Relaxed structures: In2AlN3

In In2AlN3, every N atom was replaced by P or As. Each began in the structure of In2AlN3, and the atoms and the lattice relaxed within its symmetry.

In2AlN3 (P63mc), relaxed in r2SCAN:
{"group": "P6_3mc", "cell": {"a": 3.389, "c": 16.677}, "sites": [["Al", "2b", "1/3", "2/3", 0.0024], ["In", "2b", "1/3", "2/3", 0.3397], ["In", "2b", "1/3", "2/3", 0.6621], ["N", "2b", "1/3", "2/3", 0.114], ["N", "2b", "1/3", "2/3", 0.4709], ["N", "2b", "1/3", "2/3", 0.791]]}

In2AlN3 (P63mc), relaxed in r2SCAN+D3(BJ)-ATM:
{"group": "P6_3mc", "cell": {"a": 3.38, "c": 16.645}, "sites": [["Al", "2b", "1/3", "2/3", 0.0023], ["In", "2b", "1/3", "2/3", 0.3398], ["In", "2b", "1/3", "2/3", 0.6621], ["N", "2b", "1/3", "2/3", 0.114], ["N", "2b", "1/3", "2/3", 0.4709], ["N", "2b", "1/3", "2/3", 0.791]]}

In2AlP3 (P63mc), relaxed in r2SCAN:
{"group": "P6_3mc", "cell": {"a": 4.063, "c": 20.094}, "sites": [["Al", "2b", "1/3", "2/3", 0.0008], ["In", "2b", "1/3", "2/3", 0.3379], ["In", "2b", "1/3", "2/3", 0.665], ["P", "2b", "1/3", "2/3", 0.1188], ["P", "2b", "1/3", "2/3", 0.4657], ["P", "2b", "1/3", "2/3", 0.7918]]}

In2AlP3 (P63mc), relaxed in PBEsol:
{"group": "P6_3mc", "cell": {"a": 4.048, "c": 19.997}, "sites": [["Al", "2b", "1/3", "2/3", 0.0005], ["In", "2b", "1/3", "2/3", 0.3379], ["In", "2b", "1/3", "2/3", 0.6651], ["P", "2b", "1/3", "2/3", 0.119], ["P", "2b", "1/3", "2/3", 0.4656], ["P", "2b", "1/3", "2/3", 0.7919]]}

In2AlP3 (P63mc), relaxed in r2SCAN+D3(BJ)-ATM:
{"group": "P6_3mc", "cell": {"a": 4.047, "c": 20.028}, "sites": [["Al", "2b", "1/3", "2/3", 0.0007], ["In", "2b", "1/3", "2/3", 0.338], ["In", "2b", "1/3", "2/3", 0.665], ["P", "2b", "1/3", "2/3", 0.1187], ["P", "2b", "1/3", "2/3", 0.4657], ["P", "2b", "1/3", "2/3", 0.7918]]}

In2AlAs3 (P63mc), relaxed in r2SCAN:
{"group": "P6_3mc", "cell": {"a": 4.203, "c": 20.802}, "sites": [["Al", "2b", "1/3", "2/3", 0.0007], ["As", "2b", "1/3", "2/3", 0.1191], ["As", "2b", "1/3", "2/3", 0.4654], ["As", "2b", "1/3", "2/3", 0.7918], ["In", "2b", "1/3", "2/3", 0.3378], ["In", "2b", "1/3", "2/3", 0.6652]]}

In2AlAs3 (P63mc), relaxed in PBEsol:
{"group": "P6_3mc", "cell": {"a": 4.193, "c": 20.723}, "sites": [["Al", "2b", "1/3", "2/3", 0.0005], ["As", "2b", "1/3", "2/3", 0.1192], ["As", "2b", "1/3", "2/3", 0.4653], ["As", "2b", "1/3", "2/3", 0.7919], ["In", "2b", "1/3", "2/3", 0.3378], ["In", "2b", "1/3", "2/3", 0.6652]]}

In2AlAs3 (P63mc), relaxed in r2SCAN+D3(BJ)-ATM:
{"group": "P6_3mc", "cell": {"a": 4.187, "c": 20.728}, "sites": [["Al", "2b", "1/3", "2/3", 0.0006], ["As", "2b", "1/3", "2/3", 0.119], ["As", "2b", "1/3", "2/3", 0.4654], ["As", "2b", "1/3", "2/3", 0.7918], ["In", "2b", "1/3", "2/3", 0.3379], ["In", "2b", "1/3", "2/3", 0.6652]]}
